Cubic In4Pd4BiSb3 from first principles

This crystal was modelled from InNiSb (F-43m) by replacing 25% of the Sb by Bi in an ordered pattern, then replacing Ni by Pd.

Our DFT code relaxed the cell in r2SCAN, with our DFT code's soft PAW datasets, plane waves to 500 eV, Gaussian smearing of 0.1 eV. A copy was also relaxed with the hybrid HSE06 (our DFT code), PBEsol (our DFT code) and the machine-learned potential MACE-MPA-0.

Computing times, on virtual CPUs of a shared AMD EPYC server
Method | k-points | One run
r2SCAN (our DFT code) | 5×5×5 | 43 s on 1 CPU
PBEsol (our DFT code) | 5×5×5 | 31 s on 1 CPU
revTPSS (VASP) | 5×5×5 | not given
r2SCAN-L (VASP) | 5×5×5 | not given
HSE06 (our DFT code) | 5×5×5 | 58 s on 8 CPUs
MACE-MPA-0 | n/a | under 1 s on 1 CPU
PBEsol+DMFT (w2dynamics) | 6×6×6 | not given
One run is the wall time to compute the 12-atom cell from scratch, at fixed geometry with those k-points, plus any analysis of its bands, orbitals and charges, which differs between methods. DMFT's k-points and times are for primitive cells, which can have fewer atoms, and one run covers its bands and all the iterations of its loop.

HSE06 tends to make a metal's bands too wide and its moments too large, so a GGA is often nearer to measurement. The density of states is a broadened average over interpolated bands, and can be 20% or more from the value at the Fermi level itself.

Property | r2SCAN | HSE06 | PBEsol | MACE-MPA-0
Formation energy (eV/atom) | −0.373 | −0.466 | −0.354 | −0.353
Volume per atom (Å³) | 23.05 | 22.93 | 22.61 | 23.79
Bulk modulus (GPa) | n/a | 88 | 92 | 66
Density of states within 0.4 eV of E_F (states/eV per atom) | 0.39 | 0.35 | 0.41 | n/a
Highest phonon at Γ (cm⁻¹) | 161 | 163 | 165 | 138

It has no band gap in r2SCAN. It has none in HSE06 either. Dynamical mean-field theory (PBEsol+DMFT in w2dynamics; U = 5.1 eV and J = 0.7 eV on Pd d; a static U of 2 eV on Sb p) describes the paramagnet at 600 K. Such results depend on U and J, and some true Mott insulators stay metals. The paramagnet is a Fermi liquid. It has a mass enhancement of 1.0 and no large unscreened d moment.

At 0 K, r2SCAN finds no imaginary vibration at the zone centre.

The crystal is cubic, P-43m (No. 215), with a = 6.516 Å. Its sites are Pd 4e (0.256, 0.256, 0.744); In 1b (1/2, 1/2, 1/2), 3d (0, 0, 1/2); Bi 1a (0, 0, 0); Sb 3c (0, 1/2, 1/2).